Co2RhNiP2 (P-62m)

Co2RhNiP2 was derived from Co2PtNiP2 (P-62m; itself made from MnNiP by substitution) by replacing Pt by Rh.

How was it computed?
Structure relaxed by PBE in our DFT code. Also run on that structure: r2SCAN (our DFT code) and LDA (VASP). Relaxed separately: the machine-learned potential SevenNet-l3i5.

Computing times, on virtual CPUs of a shared Intel Xeon (Granite Rapids) server
Method | k-points | One run
PBE (our DFT code) | 6×6×5 | 98 s on 8 CPUs
LDA (VASP) | 6×6×5 | not given
r2SCAN (our DFT code) | 6×6×5 | 9.1 min on 2 CPUs
SevenNet-l3i5 | n/a | 1.6 s on 1 CPU
One run is the wall time to compute the 18-atom cell from scratch, at fixed geometry with those k-points, plus any analysis of its bands, orbitals and charges, which differs between methods.

A machine-learned potential finds that this structure, once disturbed, distorts and gains at least 15 meV per atom. The density of states is a broadened average over interpolated bands, and can be 20% or more from the value at the Fermi level itself. The orbitals' densities at the program's own Fermi level add up to more than the PBE density of states. Two such values in three are over 10% too low, and some by half. The formation energy's elemental references include orthorhombic P. Bulk Co2RhNiP2 was computed with parallel spins. At its relaxed geometry under PBE, one antiparallel start ends within 15 meV per magnetic atom, so the true order is left open.

Where are the atoms?
Hexagonal, P-62m (No. 189), with a = 6.024 Å, c = 6.682 Å
P 2e (0, 0, 0.261), 2c (1/3, 2/3, 0), 2d (1/3, 2/3, 1/2)
Co 6i (0, 0.6111, 0.277)
Ni 3g (0, 0.2640, 1/2)
Rh 3f (0, 0.2697, 0)

What does the calculation predict?
Property | PBE | SevenNet-l3i5 | r2SCAN | LDA
Formation energy (eV/atom) | −0.455 | −0.509 | n/a | n/a
Spin moment per atom (μB) | 0.14 | n/a | 0.26 | 0.03
Volume per atom (Å³) | 11.67 | 11.60 | n/a | n/a
Density of states within 0.4 eV of E_F (states/eV per atom) | 0.80 | n/a | 0.60 | 0.84

It has no band gap in PBE, and the states at the Fermi level are mainly Co d.

What is known of its stability?
At 0 K, SevenNet-l3i5 finds it unstable, with imaginary vibration at the zone centre (down to 92i cm⁻¹).